Relaxed structures: Re2B

Films of Re2B with (101) faces were cut to different thicknesses. Each has the bulk's composition, and bare surfaces. The in-plane lattice was held at the bulk's, and all atoms relaxed.

The (101) surface of Re2B (I4/mcm), 3.5 Å film, relaxed in LDA (Quantum ESPRESSO):
6
Lattice="4.475 0.0008 0 -1.1473 4.3254 0 0 0 15.346" pbc="T T F"
Re 2.764 2.462 6.673
B 0.595 2.923 6.729
Re 0.615 0.669 7.213
Re 2.829 0.124 8.133
B 1.702 2.196 8.617
Re -0.467 2.657 8.673

The (101) surface of Re2B (I4/mcm), 5.2 Å film, relaxed in LDA (Quantum ESPRESSO):
9
Lattice="4.475 0.0008 0 -1.1473 4.3254 0 0 0 17.0946" pbc="T T F"
Re 2.817 2.569 6.73
B 0.502 2.999 6.733
Re 0.56 0.721 7.119
Re 2.792 0.067 8.097
B 1.698 2.086 8.547
Re -0.534 2.626 8.998
Re 0.67 0.636 9.975
B 2.886 1.165 10.361
Re 1.877 3.292 10.365

The (101) surface of Re2B (I4/mcm), 7.0 Å film, relaxed in LDA (Quantum ESPRESSO):
12
Lattice="4.475 0.0008 0 -1.1473 4.3254 0 0 0 18.8432" pbc="T T F"
Re 2.761 2.607 6.686
B 0.52 2.973 6.779
Re 0.539 0.69 7.123
Re 2.79 0.136 8.198
B 1.622 2.198 8.512
Re -0.552 2.672 8.869
Re 0.67 0.681 9.975
B 2.97 1.155 10.331
Re 1.803 3.217 10.645
Re -0.421 2.662 11.72
B 4.073 0.38 12.064
Re 1.832 0.747 12.158

The (101) surface of Re2B (I4/mcm), 8.7 Å film, relaxed in LDA (Quantum ESPRESSO):
15
Lattice="4.475 0.0008 0 -1.1473 4.3254 0 0 0 20.5918" pbc="T T F"
Re 2.714 2.576 6.717
B 0.453 2.998 6.752
Re 0.568 0.724 7.137
Re 2.803 0.114 8.135
B 1.678 2.153 8.592
Re -0.522 2.678 8.898
Re 0.675 0.673 10.051
B 2.865 1.228 10.296
Re 1.743 3.294 10.541
Re -0.487 2.651 11.693
B 4.064 0.318 12
Re 1.804 0.883 12.456
Re 1.819 3.204 13.455
B -0.428 3.676 13.84
Re -0.269 1.427 13.875
